MnMo3Ga4 (P4/mmm)

MnMo3Ga4 was derived from MnFe3Al4 (P4/mmm) by replacing Al by Ga, then replacing Fe by Mo.

PBEsol: plane-wave DFT (our DFT code), gave the structure
PET-OMat-S: machine-learned potential, relaxed for itself
r2SCAN: meta-GGA DFT (GPAW), at the PBEsol geometry

Computing times, on virtual CPUs of a shared AMD EPYC server
Method | k-points | One run
PBEsol (our DFT code) | 12×12×3 | 75 s on 1 CPU
r2SCAN (GPAW) | 12×12×3 | not given
rMS-RPBEl (VASP) | 12×12×3 | not given
PET-OMat-S | n/a | under 1 s on 1 CPU
PBEsol+DMFT (w2dynamics) | 12×12×4 | not given
One run is the wall time to compute the 8-atom cell from scratch, at fixed geometry with those k-points, plus any analysis of its bands, orbitals and charges, which differs between methods. DMFT's k-points and times are for primitive cells, which can have fewer atoms, and one run covers its bands and all the iterations of its loop.

A machine-learned potential finds that this structure, once disturbed, distorts and gains at least 46 meV per atom. The formation energy's elemental references include antiferromagnetic fcc Mn. Bulk MnMo3Ga4 was computed with parallel spins. At its relaxed geometry under PBEsol, the lower of two antiparallel starts ends about 70 meV per magnetic atom lower, so the moment, gap and stability given are not the ground state's.

Property | Method and value
Formation energy (eV/atom) | PBEsol gives 0.081, PET-OMat-S gives 0.090
Spin moment per atom (μB) | PBEsol gives 0.41, r2SCAN gives 0.49
Volume per atom (Å³) | PBEsol gives 14.47, PET-OMat-S gives 15.21
Bulk modulus (GPa) | PBEsol gives 156, PET-OMat-S gives 136

It has no band gap in PBEsol, and the states at the Fermi level are mainly Mo d. r2SCAN in our DFT code has no result, as it relaxes the parent to another structure. Dynamical mean-field theory (PBEsol+DMFT in w2dynamics; U = 6 eV and J = 0.76 eV on Mn d; U = 3.2 eV and J = 0.53 eV on Mo d) describes the paramagnet at 600 K. Such results depend on U and J. The paramagnet is a bad metal, in which d electrons of Mn scatter too strongly to form quasiparticles, so it has no mass enhancement. It has unscreened d moments of up to 3.1 μB.

At 0 K, PBEsol finds no imaginary vibration at the zone centre, though PET-OMat-S finds it unstable, with imaginary vibration in a supercell of 32 atoms (down to 82i cm⁻¹). In PBEsol it is unstable against its elements.

The crystal is tetragonal (P4/mmm). Its primitive cell in POSCAR format:
MnMo3Ga4
1.0
3.2447 0 0
0 3.2447 0
0 0 10.9965
Ga Mn Mo
4 1 3
Direct
0.5 0.5 0.1231
0.5 0.5 0.8769
0.5 0.5 0.3748
0.5 0.5 0.6252
0 0 0
0 0 0.5
0 0 0.2511
0 0 0.7489